Computed properties of Sr3Ca5As2P2O2 (C2)

Sr3Ca5As2P2O2 was derived from Sr4P2O (I4/mmm) by making a 1 + 1 superlattice of P and As (001) planes (on the ordered crystal's own axes), then replacing 62.5% of the Sr by Ca in an ordered pattern.

PBE: plane-wave DFT (VASP), gave the structure
HSE06@PBE: hybrid DFT (GPAW), at the PBE geometry
MACE-MPA-0: machine-learned potential, relaxed for itself

Computing times, on virtual CPUs of a shared server
Method | k-points | One run
PBE (VASP) | 4×4×4 | not given
r2SCAN (GPAW) | 4×4×4 | 32 min on 8 CPUs
HSE06@PBE (GPAW) | 2×2×2 | 4.5 min on 6 CPUs
MACE-MPA-0 | n/a | under 1 s on 1 CPU
One run is the wall time to compute the 14-atom cell from scratch, at fixed geometry with those k-points, plus any analysis of its bands, orbitals and charges, which differs between methods.

The formation energy's elemental references include orthorhombic P.

Property | Method and value
Band gap (eV) | PBE gives 1.14, HSE06@PBE gives 2.05
Formation energy (eV/atom) | PBE gives −1.606, MACE-MPA-0 gives −1.639
Volume per atom (Å³) | PBE gives 24.63, MACE-MPA-0 gives 24.81
Harmonic-mean electron mass (m_e) | PBE gives 0.302

In PBE the gap is indirect; the valence edge is mainly P p and As p; the conduction edge is mainly Ca d.

At 0 K, MACE-MPA-0 finds it unstable, with imaginary vibration at the zone centre (down to 43i cm⁻¹). Its PBE energy of mixing from Sr4AsPO and Ca4AsPO in the I4mm structure is +51 meV/atom.

Monoclinic, C2 (No. 5), with a = 6.622 Å, b = 15.735 Å, c = 6.623 Å, β = 91.8°
O 2b (0, 0.9842, 1/2), 2a (0, 0.5002, 0)
As 2b (0, 0.6415, 1/2), 2a (0, 0.1346, 0)
P 2a (0, 0.8623, 0), 2b (0, 0.3633, 1/2)
Ca 2b (0, 0.8305, 1/2), 2a (0, 0.6772, 0), 2b (0, 0.1836, 1/2), 4c (0.257, 0.4981, 0.244)
Sr 2a (0, 0.3270, 0), 4c (0.245, 0.4998, 0.744)